Relaxed structures: Rh2Ni3

Biaxial strain was applied to Rh2Ni3 in the (100) plane. Positive strain is tensile. Indices refer to the conventional cell of the ordered crystal (Immm). On the cubic axes of the simpler crystal in which Ni and Rh aren't told apart, (100) is of the type {110}. The atoms and the rest of the lattice relaxed, so that the only stress is the imposed one.

Rh2Ni3 (Immm), -0.5% biaxial strain in the (100) plane, spin-polarized, relaxed in r2SCAN:
{"group": "Immm", "cell": {"a": 2.616, "b": 3.587, "c": 12.805}, "sites": [["Ni", "2a", 0, 0, 0], ["Ni", "4i", 0, 0, 0.2004], ["Rh", "4i", 0, 0, 0.3968]]}

Rh2Ni3 (Immm), -0.5% biaxial strain in the (100) plane, spin-polarized, relaxed in PBEsol:
{"group": "Immm", "cell": {"a": 2.606, "b": 3.506, "c": 12.769}, "sites": [["Ni", "2a", 0, 0, 0], ["Ni", "4i", 0, 0, 0.2018], ["Rh", "4i", 0, 0, 0.3983]]}

Rh2Ni3 (Immm), -0.5% biaxial strain in the (100) plane, spin-polarized, relaxed in HSE06:
{"group": "Immm", "cell": {"a": 2.612, "b": 3.731, "c": 12.824}, "sites": [["Ni", "2a", 0, 0, 0], ["Ni", "4i", 0, 0, 0.1997], ["Rh", "4i", 0, 0, 0.3967]]}

Rh2Ni3 (Immm), -0.5% biaxial strain in the (100) plane, spin-polarized, relaxed in HSE03:
{"group": "Immm", "cell": {"a": 2.613, "b": 3.727, "c": 12.836}, "sites": [["Ni", "2a", 0, 0, 0], ["Ni", "4i", 0, 0, 0.1998], ["Rh", "4i", 0, 0, 0.3965]]}

Rh2Ni3 (Immm), -1% biaxial strain in the (100) plane, spin-polarized, relaxed in r2SCAN:
{"group": "Immm", "cell": {"a": 2.627, "b": 3.569, "c": 12.74}, "sites": [["Ni", "2a", 0, 0, 0], ["Ni", "4i", 0, 0, 0.2004], ["Rh", "4i", 0, 0, 0.3967]]}

Rh2Ni3 (Immm), -1% biaxial strain in the (100) plane, spin-polarized, relaxed in PBEsol:
{"group": "Immm", "cell": {"a": 2.619, "b": 3.489, "c": 12.705}, "sites": [["Ni", "2a", 0, 0, 0], ["Ni", "4i", 0, 0, 0.2019], ["Rh", "4i", 0, 0, 0.3984]]}

Rh2Ni3 (Immm), -1% biaxial strain in the (100) plane, spin-polarized, relaxed in HSE06:
{"group": "Immm", "cell": {"a": 2.623, "b": 3.712, "c": 12.76}, "sites": [["Ni", "2a", 0, 0, 0], ["Ni", "4i", 0, 0, 0.1998], ["Rh", "4i", 0, 0, 0.3966]]}

Rh2Ni3 (Immm), -1% biaxial strain in the (100) plane, spin-polarized, relaxed in HSE03:
{"group": "Immm", "cell": {"a": 2.623, "b": 3.708, "c": 12.772}, "sites": [["Ni", "2a", 0, 0, 0], ["Ni", "4i", 0, 0, 0.1998], ["Rh", "4i", 0, 0, 0.3964]]}

Rh2Ni3 (Immm), -1.5% biaxial strain in the (100) plane, spin-polarized, relaxed in r2SCAN:
{"group": "Immm", "cell": {"a": 2.639, "b": 3.551, "c": 12.676}, "sites": [["Ni", "2a", 0, 0, 0], ["Ni", "4i", 0, 0, 0.2003], ["Rh", "4i", 0, 0, 0.3967]]}

Rh2Ni3 (Immm), -1.5% biaxial strain in the (100) plane, spin-polarized, relaxed in PBEsol:
{"group": "Immm", "cell": {"a": 2.632, "b": 3.471, "c": 12.641}, "sites": [["Ni", "2a", 0, 0, 0], ["Ni", "4i", 0, 0, 0.2019], ["Rh", "4i", 0, 0, 0.3983]]}

Rh2Ni3 (Immm), -1.5% biaxial strain in the (100) plane, spin-polarized, relaxed in HSE06:
{"group": "Immm", "cell": {"a": 2.638, "b": 3.694, "c": 12.695}, "sites": [["Ni", "2a", 0, 0, 0], ["Ni", "4i", 0, 0, 0.1987], ["Rh", "4i", 0, 0, 0.3979]]}

Rh2Ni3 (Immm), -1.5% biaxial strain in the (100) plane, spin-polarized, relaxed in HSE03:
{"group": "Immm", "cell": {"a": 2.634, "b": 3.69, "c": 12.707}, "sites": [["Ni", "2a", 0, 0, 0], ["Ni", "4i", 0, 0, 0.1998], ["Rh", "4i", 0, 0, 0.3963]]}

Rh2Ni3 (Immm), -1.5% biaxial strain in the (100) plane, other dimensions held, spin-polarized, relaxed in r2SCAN:
{"group": "Immm", "cell": {"a": 2.606, "b": 3.551, "c": 12.676}, "sites": [["Ni", "2a", 0, 0, 0], ["Ni", "4i", 0, 0, 0.2005], ["Rh", "4i", 0, 0, 0.3968]]}

Rh2Ni3 (Immm), -1.5% biaxial strain in the (100) plane, other dimensions held, spin-polarized, relaxed in PBEsol:
{"group": "Immm", "cell": {"a": 2.594, "b": 3.471, "c": 12.641}, "sites": [["Ni", "2a", 0, 0, 0], ["Ni", "4i", 0, 0, 0.202], ["Rh", "4i", 0, 0, 0.3983]]}

Rh2Ni3 (Immm), -1.5% biaxial strain in the (100) plane, other dimensions held, spin-polarized, relaxed in HSE06:
{"group": "Immm", "cell": {"a": 2.61, "b": 3.694, "c": 12.695}, "sites": [["Ni", "2a", 0, 0, 0], ["Ni", "4i", 0, 0, 0.1989], ["Rh", "4i", 0, 0, 0.3978]]}

Rh2Ni3 (Immm), -1.5% biaxial strain in the (100) plane, other dimensions held, spin-polarized, relaxed in HSE03:
{"group": "Immm", "cell": {"a": 2.613, "b": 3.69, "c": 12.707}, "sites": [["Ni", "2a", 0, 0, 0], ["Ni", "4i", 0, 0, 0.1999], ["Rh", "4i", 0, 0, 0.3963]]}
